Relaxed structures: Hf3SSe4Te

In Hf3SSe4Te, one Te atom in 4 was replaced by Br or Sb. All runs used one cell of 36 atoms, in which the atoms and the lattice relaxed.

Br substituting for Te in Hf3SSe4Te (P3m1), 1 in 4, relaxed in PBE+D3(BJ):
{"group": "P3m1", "cell": {"a": 7.42, "c": 18.413}, "sites": [["Br", "1a", 0, 0, 0.5852], ["Hf", "1b", "1/3", "2/3", 0.007], ["Hf", "1b", "1/3", "2/3", 0.326], ["Hf", "1b", "1/3", "2/3", 0.6766], ["Hf", "3d", 0.3333, 0.1666, 0.0069], ["Hf", "3d", 0.3334, 0.1667, 0.3252], ["Hf", "3d", 0.3391, 0.1695, 0.6776], ["S", "1c", "2/3", "1/3", 0.0819], ["S", "3d", 0.1667, 0.3334, 0.0819], ["Se", "1a", 0, 0, 0.2389], ["Se", "1a", 0, 0, 0.9191], ["Se", "1c", "2/3", "1/3", 0.4119], ["Se", "1c", "2/3", "1/3", 0.7633], ["Se", "3d", 0.0001, 0.5001, 0.9191], ["Se", "3d", 0.0008, 0.5004, 0.2394], ["Se", "3d", 0.1655, 0.3311, 0.7609], ["Se", "3d", 0.1662, 0.3323, 0.4124], ["Te", "3d", 0.5008, 0.0015, 0.5733]]}

Sb substituting for Te in Hf3SSe4Te (P3m1), 1 in 4, relaxed in PBE+D3(BJ):
{"group": "P3m1", "cell": {"a": 7.4, "c": 18.498}, "sites": [["Hf", "1b", "1/3", "2/3", 0.0076], ["Hf", "1b", "1/3", "2/3", 0.3255], ["Hf", "1b", "1/3", "2/3", 0.679], ["Hf", "3d", 0.3322, 0.1661, 0.6792], ["Hf", "3d", 0.3334, 0.1667, 0.0075], ["Hf", "3d", 0.3334, 0.1667, 0.3247], ["S", "1c", "2/3", "1/3", 0.0824], ["S", "3d", 0.1666, 0.3332, 0.0825], ["Sb", "1a", 0, 0, 0.5685], ["Se", "1a", 0, 0, 0.2388], ["Se", "1a", 0, 0, 0.9199], ["Se", "1c", "2/3", "1/3", 0.4114], ["Se", "1c", "2/3", "1/3", 0.7625], ["Se", "3d", 0.0001, 0.5001, 0.9199], ["Se", "3d", 0.0005, 0.5002, 0.2388], ["Se", "3d", 0.1661, 0.3322, 0.4116], ["Se", "3d", 0.1671, 0.3342, 0.763], ["Te", "3d", 0.0004, 0.5002, 0.5742]]}
